Relaxed structures: RuPdZnPb

Films of RuPdZnPb with (110) faces were cut to different thicknesses. Each has the bulk's composition, and bare surfaces. The in-plane lattice was held at the bulk's, and all atoms relaxed.

The (110) surface of RuPdZnPb (P4mm), 4.6 Å film, relaxed in PBEsol:
8
Lattice="6.1677 0 0 0 4.5618 0 0 0 15.283" pbc="T T F"
Pb 0.038 2.281 5.749
Zn 2.937 2.281 6.373
Pd 1.554 0 6.796
Ru 4.723 0 7.179
Ru 4.723 2.281 8.104
Pd 1.554 2.281 8.487
Zn 2.937 0 8.91
Pb 0.038 0 9.534

The (110) surface of RuPdZnPb (P4mm), 6.8 Å film, relaxed in PBEsol:
12
Lattice="6.1677 0 0 0 4.5618 0 0 0 17.5661" pbc="T T F"
Pb 6.065 2.281 6.155
Pd 1.692 0 6.667
Ru 4.538 0 6.663
Zn 3.097 2.281 6.662
Zn 3.13 0 8.783
Pb 6.144 0 8.783
Pd 1.586 2.281 8.783
Ru 4.613 2.281 8.783
Pd 1.692 0 10.899
Ru 4.538 0 10.903
Zn 3.097 2.281 10.904
Pb 6.065 2.281 11.411

The (110) surface of RuPdZnPb (P4mm), 9.1 Å film, relaxed in PBEsol:
16
Lattice="6.1677 0 0 0 4.5618 0 0 0 19.8491" pbc="T T F"
Pb 6.058 2.281 6.118
Pd 1.693 0 6.653
Ru 4.503 0 6.656
Zn 3.094 2.281 6.677
Pb 6.132 0 8.729
Zn 3.13 0 8.836
Pd 1.64 2.281 8.856
Ru 4.589 2.281 8.852
Pd 1.64 0 10.993
Ru 4.589 0 10.997
Zn 3.13 2.281 11.013
Pb 6.132 2.281 11.12
Zn 3.094 0 13.172
Pd 1.693 2.281 13.197
Ru 4.503 2.281 13.193
Pb 6.058 0 13.731

The (110) surface of RuPdZnPb (P4mm), 11.4 Å film, relaxed in PBEsol:
20
Lattice="6.1677 0 0 0 4.5618 0 0 0 22.1321" pbc="T T F"
Pb 6.041 2.281 6.134
Zn 3.084 2.281 6.648
Pd 1.686 0 6.669
Ru 4.491 0 6.665
Pb 6.125 0 8.751
Pd 1.664 2.281 8.831
Ru 4.58 2.281 8.82
Zn 3.131 0 8.854
Pd 1.694 0 11.066
Ru 4.539 0 11.066
Zn 3.14 2.281 11.066
Pb 6.118 2.281 11.066
Zn 3.131 0 13.278
Pd 1.664 2.281 13.301
Ru 4.58 2.281 13.312
Pb 6.125 0 13.381
Pd 1.686 0 15.463
Ru 4.491 0 15.467
Zn 3.084 2.281 15.484
Pb 6.041 2.281 15.998
